Zr4SiGe (P4/mbm)

This crystal was derived from Zr2Si (I4/mcm) by making a 2 + 2 superlattice of Si and Ge (001) planes.

The geometry is from r2SCAN (our DFT code, 500 eV cutoff) under symmetry constraints. Values from the hybrid HSE06 (our DFT code), PBEsol (our DFT code) and the machine-learned potential PET-OMat-S follow a separate relaxation.

Computing times, on virtual CPUs of a shared AMD EPYC server
Method | k-points | One run
r2SCAN (our DFT code) | 5×5×3 | 82 s on 2 CPUs
r2SCAN (VASP) | 5×5×3 | not given
PBEsol (our DFT code) | 5×5×3 | 57 s on 1 CPU
HSE06 (our DFT code) | 5×5×3 | 2.1 min on 12 CPUs
PET-OMat-S | n/a | under 1 s on 1 CPU
One run is the wall time to compute the 24-atom cell from scratch, at fixed geometry with those k-points, plus any analysis of its bands, orbitals and charges, which differs between methods.

HSE06 tends to make a metal's bands too wide and its moments too large, so a GGA is often nearer to measurement. The density of states is a broadened average over interpolated bands, and can be 20% or more from the value at the Fermi level itself.

Tetragonal, P4/mbm (No. 127), with a = 6.654 Å, c = 10.692 Å
Ge 4e (0, 0, 0.1284)
Si 4e (0, 0, 0.3788)
Zr 8k (0.157, 0.343, 0.2525), 4g (0.344, 0.156, 0), 4h (0.343, 0.157, 1/2)

At 0 K, PBEsol finds no imaginary vibration at the zone centre.

Property | Method and value
Formation energy (eV/atom) | r2SCAN gives −0.828, HSE06 gives −0.863, PBEsol gives −0.829, PET-OMat-S gives −0.759
Volume per atom (Å³) | r2SCAN gives 19.72, HSE06 gives 19.58, PBEsol gives 19.15, PET-OMat-S gives 19.80
Bulk modulus (GPa) | PBEsol gives 132, PET-OMat-S gives 122
Density of states within 0.4 eV of E_F (states/eV per atom) | r2SCAN gives 0.48, HSE06 gives 0.35, PBEsol gives 0.57
Shear modulus (GPa) | PBEsol gives 90, PET-OMat-S gives 85
Debye temperature from elasticity (K) | PBEsol gives 450, PET-OMat-S gives 440

It has no band gap in r2SCAN, and the states at the Fermi level are mainly Zr d. It has none in HSE06 either.